Al3InSi2O10 (Pnn2)

This crystal was modelled from Al2SiO5 (Pnnm) by replacing 25% of the Al by Ga in an ordered pattern, then replacing Ga by In.

The geometry is from r2SCAN (our DFT code, 500 eV cutoff) under symmetry constraints. Single-point runs followed with the hybrid HSE06 (our DFT code). Values from PBEsol (our DFT code) and the machine-learned potential SevenNet-l3i5 follow a separate relaxation.

Computing times, on virtual CPUs of a shared Intel Xeon server
Method | k-points | One run
r2SCAN (our DFT code) | 3×3×4 | 2.9 min on 2 CPUs
PBEsol (our DFT code) | 3×3×4 | 2.6 min on 2 CPUs
LMBJ (VASP) | 3×3×4 | not given
r2SCAN+rVV10 (our DFT code) | 3×3×4 | 2.4 min on 1 CPU
r2SCAN0 (VASP) | 2×2×2 | not given
HSE06 (our DFT code) | 2×2×2 | 6.1 min on 1 CPU
HSE06+BSE (VASP) | 3×3×4 | not given
SevenNet-l3i5 | n/a | 4.4 s on 1 CPU
One run is the wall time to compute the 32-atom cell from scratch, at fixed geometry with those k-points, plus any analysis of its bands, orbitals and charges, which differs between methods. The time of a method with +BSE in its name includes its semilocal bands and screening, but not the run whose gap it borrows.

Band gap (eV): r2SCAN gives 4.88, HSE06 gives 5.95, PBEsol gives 4.13
Formation energy (eV/atom): r2SCAN gives −2.927, PBEsol gives −2.735, SevenNet-l3i5 gives −2.668
Volume per atom (Å³): r2SCAN gives 11.56, PBEsol gives 11.62, SevenNet-l3i5 gives 11.95
Harmonic-mean electron mass (m_e): r2SCAN gives 0.420
Mean electronic permittivity: r2SCAN gives 2.78, PBEsol gives 2.98
Highest TO phonon at Γ (cm⁻¹): r2SCAN gives 1046, PBEsol gives 1020

In r2SCAN the gap is direct; the valence edge is mainly O p. Excitons were added by the Bethe-Salpeter equation (HSE06+BSE, in VASP), on PBEsol bands moved rigidly to the gap of HSE06. The equation's k-mesh and limited bands can put its refractive index 5% off, or 10% near the absorption edge. HSE06's gap is often 1 to 3 eV too narrow in a wide-gap crystal, and about 1 eV in a thin film, which puts the excitons too low by as much, and an index up to 15% too high. In HSE06+BSE, the mean refractive index at 589 nm is 1.73.

At 0 K, r2SCAN finds it unstable, with imaginary vibration at the zone centre (down to 128i cm⁻¹).

data_Al3InSi2O10
_symmetry_space_group_name_H-M 'Pnn2'
_symmetry_Int_Tables_number 34
_cell_length_a 7.908
_cell_length_b 8.03
_cell_length_c 5.825
_cell_angle_alpha 90
_cell_angle_beta 90
_cell_angle_gamma 90
loop_
_atom_site_label
_atom_site_fract_x
_atom_site_fract_y
_atom_site_fract_z
O1 0.078 0.1443 0.9699
O2 0.1066 0.6001 0.0071
O3 0.0737 0.1428 0.524
O4 0.7561 0.1338 0.2337
O5 0.2575 0.3564 0.264
In1 0 0 0.2418
Al1 0 0 0.7562
Al2 0.6269 0.1375 0.4985
Si1 0.2496 0.2484 0.5037

In has 6 O at 2.06 to 2.21 Å; Si has 4 O at 1.63 to 1.65 Å.